Li2TaNb5O16 (P1)

This crystal was derived from LiTa3O8 (C2/c) by replacing 83.3% of the Ta by Nb in an ordered pattern. The last r2SCAN run on this cell left a force of 0.08 eV/Å, so it isn't at rest in the electronic state that this run found.

The geometry is from r2SCAN (500 eV cutoff). Single-point runs followed with the hybrid HSE06.

Computing times, on virtual CPUs of a shared AMD EPYC server
Method | k-points | One run
r2SCAN | 3×3×4 | 92 s on 1 CPU
HSE06 | 2×2×2 | 60 s on 1 CPU
One run is the wall time to compute the 24-atom cell from scratch, at fixed geometry with those k-points, plus any analysis of its bands, orbitals and charges, which differs between methods.

A static permittivity above about 25 can be sensitive to the pseudopotential for Ta. Programs then differ by 10 to 40%, and two that agree can share an error.

The crystal is triclinic (P1). Its primitive cell in fractional coordinates:
a, b, c = 7.51, 7.453, 5.026 Å; α, β, γ = 90.55°, 90.62°, 101.54°
Li 0.8403 0.1578 0.7491
Li 0.1604 0.8394 0.2518
O 0.9187 0.3137 0.1008
O 0.0823 0.6874 0.8995
O 0.6876 0.0805 0.3949
O 0.3123 0.9195 0.6006
O 0.797 0.4385 0.5751
O 0.2023 0.5629 0.4251
O 0.5603 0.2041 0.9257
O 0.4394 0.7978 0.0722
O 0.696 0.5697 0.0816
O 0.3044 0.4328 0.921
O 0.4326 0.3059 0.4217
O 0.5666 0.695 0.5755
O 0.0975 0.1966 0.5648
O 0.9021 0.8038 0.4353
O 0.805 0.9028 0.9333
O 0.1956 0.0972 0.0654
Nb 0.3377 0.6642 0.7497
Nb 0.6616 0.3337 0.2533
Nb 0.1457 0.3285 0.2485
Nb 0.8548 0.6726 0.754
Nb 0.3269 0.148 0.7504
Ta 0.6732 0.8478 0.2507

At 0 K, r2SCAN finds no imaginary vibration at the zone centre.

Property | Method and value
Band gap (eV) | r2SCAN gives 3.41, HSE06 gives 4.41
Formation energy (eV/atom) | r2SCAN gives −2.891
Volume per atom (Å³) | r2SCAN gives 11.48
Mean static permittivity | r2SCAN gives 30.0

In r2SCAN the gap is indirect; the valence edge is mainly O p; the conduction edge is mainly Nb d.